Orthorhombic NbWO4 from first principles

The starting structure is that of NbO2 (P4_2/mnm), with half of the Nb replaced by W in one ordered arrangement.

VASP relaxed the cell in PBE, with PBE PAW potentials (O, Nb_sv, W_sv), a 520 eV cutoff, Gaussian smearing of 0.1 eV. A copy was also relaxed with r2SCAN (our DFT code) and PBEsol (our DFT code).

Computing times, on virtual CPUs of a shared Intel Xeon (Granite Rapids) server
Method | k-points | One run
PBE (VASP) | 8×8×14 | not given
PBEsol (our DFT code) | 8×8×14 | 19 s on 1 CPU
r2SCAN (our DFT code) | 8×8×14 | 94 s on 1 CPU
One run is the wall time to compute the 6-atom cell from scratch, at fixed geometry with those k-points, plus any analysis of its bands, orbitals and charges, which differs between methods.

A machine-learned potential finds that this structure, once disturbed, distorts and gains at least 10 meV per atom. The density of states is a broadened average over interpolated bands, and can be 20% or more from the value at the Fermi level itself. The k-mesh alone can make changes of about 3% in the density of states, so its trend here is hardly resolved. A review of the runs doubts the density of states, as the average over energy may be far from the value at the Fermi level itself, and can even change the other way.

The crystal is orthorhombic (Cmmm). Its primitive cell in POSCAR format:
NbWO4
1.0
3.5186 0 -3.5505
-3.5186 0 -3.5505
0 2.7979 0
O Nb W
4 1 1
Direct
0.2803 0.7197 0
0.7882 0.7882 0.5
0.7197 0.2803 0
0.2118 0.2118 0.5
0.5 0.5 0.5
0 0 0

Method | Formation energy (eV/atom) | Volume per atom (Å³) | Density of states at E_F (states/eV per atom)
PBE | −2.185 | 11.65 | 0.50
r2SCAN | −2.354 | 11.40 | 0.48
PBEsol | −2.256 | 11.30 | 0.48

It has no band gap in PBE, and the states at the Fermi level are mainly W d and Nb d. The machine-learned potential SevenNet-0 has no result, as it relaxes the parent to another structure.

At 0 K, PBE in our DFT code finds no imaginary vibration at the zone centre.